Computed properties of La2TiInO6 (R-3)

This crystal was modelled from La2FeAlO6 (R-3; itself made from LaAlO3 by substitution) by replacing Fe by Ti, then replacing Al by In.

How was it computed?
The geometry is from PBEsol (VASP, 520 eV cutoff) under symmetry constraints. Single-point runs followed with SCAN (VASP). Values from the machine-learned potential SevenNet-l3i5 follow a separate relaxation.

Computing times, on virtual CPUs of a shared server
Method | k-points | One run
PBEsol (VASP) | 7×7×7 | 3.6 min on 4 CPUs
SCAN (VASP) | 7×7×7 | 12 min on 8 CPUs
SevenNet-l3i5 | n/a | under 1 s on 1 CPU
One run is the wall time to compute the 10-atom cell from scratch, at fixed geometry with those k-points, plus any analysis of its bands, orbitals and charges, which differs between methods.

The spins were started parallel, and another order may lie lower.

Where are the atoms?
data_La2TiInO6
_symmetry_space_group_name_H-M 'R-3'
_symmetry_Int_Tables_number 148
_cell_length_a 5.807
_cell_length_b 5.807
_cell_length_c 13.375
_cell_angle_alpha 90
_cell_angle_beta 90
_cell_angle_gamma 120
loop_
_atom_site_label
_atom_site_fract_x
_atom_site_fract_y
_atom_site_fract_z
O1 0.2522 0.3181 0.0824
In1 0 0 0.5
Ti1 0 0 0
La1 0 0 0.242

La has 3 O at 2.37 Å; Ti has 6 O at 2.02 Å; In has 6 O at 2.15 Å.

What is known of its stability?
At 0 K, SevenNet-l3i5 finds it unstable, with imaginary vibration at the zone centre (down to 40i cm⁻¹).

What does the calculation predict?
Method | Band gap (eV) | Formation energy (eV/atom) | Spin moment per atom (μB) | Volume per atom (Å³)
PBEsol | 0.02 | −2.923 | 0.10 | 13.02
SevenNet-l3i5 | n/a | −2.818 | n/a | 13.49
SCAN | 0.59 | n/a | 0.10 | n/a

The PBEsol gap is so narrow that the bands may be crossed or inverted.